Relaxed structures: Ta

Shear strain was applied to pure Ta between [110] and [001]. The strain is the decrease of the right angle between them, in hundredths of a radian. Only the atoms relaxed in the strained cells.

Ta (Im-3m), relaxed in mBEEF (VASP):
{"group": "Im-3m", "cell": {"a": 3.259}, "sites": [["Ta", "2a", 0, 0, 0]]}

Ta (Im-3m), +2.25% shear strain between [110] and [001], relaxed in r2SCAN (our DFT code):
{"group": "C2/m", "cell": {"a": 3.305, "b": 4.674, "c": 2.832, "beta": 124.4}, "sites": [["Ta", "2a", 0, 0, 0]]}

Ta (Im-3m), +2.25% shear strain between [110] and [001], relaxed in PBEsol (our DFT code):
{"group": "C2/m", "cell": {"a": 3.282, "b": 4.641, "c": 2.812, "beta": 124.4}, "sites": [["Ta", "2a", 0, 0, 0]]}

Ta (Im-3m), +2.25% shear strain between [110] and [001], relaxed in LDA (VASP):
{"group": "C2/m", "cell": {"a": 3.261, "b": 4.611, "c": 2.794, "beta": 124.4}, "sites": [["Ta", "2a", 0, 0, 0]]}

Ta (Im-3m), +2.25% shear strain between [110] and [001], relaxed in mBEEF (VASP):
{"group": "C2/m", "cell": {"a": 3.259, "b": 4.609, "c": 2.792, "beta": 124.4}, "sites": [["Ta", "2a", 0, 0, 0]]}

Ta (Im-3m), +2.25% shear strain between [110] and [001], relaxed in LAK (VASP):
{"group": "C2/m", "cell": {"a": 3.363, "b": 4.756, "c": 2.881, "beta": 124.4}, "sites": [["Ta", "2a", 0, 0, 0]]}

Ta (Im-3m), +4.5% shear strain between [110] and [001], relaxed in r2SCAN (our DFT code):
{"group": "C2/m", "cell": {"a": 3.306, "b": 4.674, "c": 2.802, "beta": 123.54}, "sites": [["Ta", "2a", 0, 0, 0]]}

Ta (Im-3m), +4.5% shear strain between [110] and [001], relaxed in PBEsol (our DFT code):
{"group": "C2/m", "cell": {"a": 3.282, "b": 4.641, "c": 2.782, "beta": 123.54}, "sites": [["Ta", "2a", 0, 0, 0]]}

Ta (Im-3m), +4.5% shear strain between [110] and [001], relaxed in LAK (VASP):
{"group": "C2/m", "cell": {"a": 3.364, "b": 4.756, "c": 2.85, "beta": 123.54}, "sites": [["Ta", "2a", 0, 0, 0]]}

Ta (Im-3m), +4.5% shear strain between [110] and [001], relaxed in LDA (SIESTA):
{"group": "C2/m", "cell": {"a": 3.251, "b": 4.597, "c": 2.755, "beta": 123.54}, "sites": [["Ta", "2a", 0, 0, 0]]}

Ta (Im-3m), +6.75% shear strain between [110] and [001], relaxed in r2SCAN (our DFT code):
{"group": "C2/m", "cell": {"a": 3.307, "b": 4.674, "c": 2.771, "beta": 122.67}, "sites": [["Ta", "2a", 0, 0, 0]]}

Ta (Im-3m), +6.75% shear strain between [110] and [001], relaxed in LDA (VASP):
{"group": "C2/m", "cell": {"a": 3.263, "b": 4.611, "c": 2.734, "beta": 122.67}, "sites": [["Ta", "2a", 0, 0, 0]]}

Ta (Im-3m), +6.75% shear strain between [110] and [001], relaxed in mBEEF (VASP):
{"group": "C2/m", "cell": {"a": 3.261, "b": 4.609, "c": 2.733, "beta": 122.67}, "sites": [["Ta", "2a", 0, 0, 0]]}

Ta (Im-3m), +6.75% shear strain between [110] and [001], relaxed in LAK (VASP):
{"group": "C2/m", "cell": {"a": 3.365, "b": 4.756, "c": 2.82, "beta": 122.67}, "sites": [["Ta", "2a", 0, 0, 0]]}
